Computed properties of Nb2MoReS8 (Pmm2)

The starting structure is that of MoS2 (P6_3/mmc), with 1/2 of the Mo replaced by Nb and 1/4 of the Mo replaced by Re in one ordered arrangement.

We optimised the atoms and lattice with plane-wave PBE+D3(BJ) in VASP, keeping the symmetry.

Computing times, on virtual CPUs of a shared server
Method | k-points | Work | Runs | Total CPU time
PBE+D3(BJ) (VASP) | 10×3×6 | 6 cells of 12 atoms, relaxed | 30 | 2.4 h
TPSS (VASP) | 10×3×6 | 6 cells of 12 atoms, fixed geometry | 13 | 1.8 h
This crystal was computed as one of a series. A total includes any relaxation, mostly from another method's geometry, and further runs for band edges, spin states, other properties or references, whose cells and meshes can differ.

The formation energy's elemental references include the S8 molecule. The density of states is a broadened average over interpolated bands, and can be 20% or more from the value at the Fermi level itself. The k-mesh alone can make changes of about 3% in the density of states, so its trend here is hardly resolved.

data_Nb2MoReS8
_symmetry_space_group_name_H-M 'Pmm2'
_symmetry_Int_Tables_number 25
_cell_length_a 3.204
_cell_length_b 11.931
_cell_length_c 5.554
_cell_angle_alpha 90
_cell_angle_beta 90
_cell_angle_gamma 90
loop_
_atom_site_label
_atom_site_fract_x
_atom_site_fract_y
_atom_site_fract_z
S1 0.5 0.3701 0.8289
S2 0.5 0.1327 0.1584
S3 0 0.3676 0.3381
S4 0 0.1295 0.6734
Nb1 0.5 0.5 0.17
Nb2 0 0 0.3322
Mo1 0 0.5 0.6647
Re1 0.5 0 0.8356

Property | PBE+D3(BJ)
Formation energy (eV/atom) | −1.046
Volume per atom (Å³) | 17.69
Density of states within 0.4 eV of E_F (states/eV per atom) | 0.25

It has no band gap in PBE+D3(BJ), and the states at the Fermi level are mainly Mo d, Nb d and S p. The tight-binding model GFN1-xTB disagrees on the volume per atom, giving 16.16 Å³.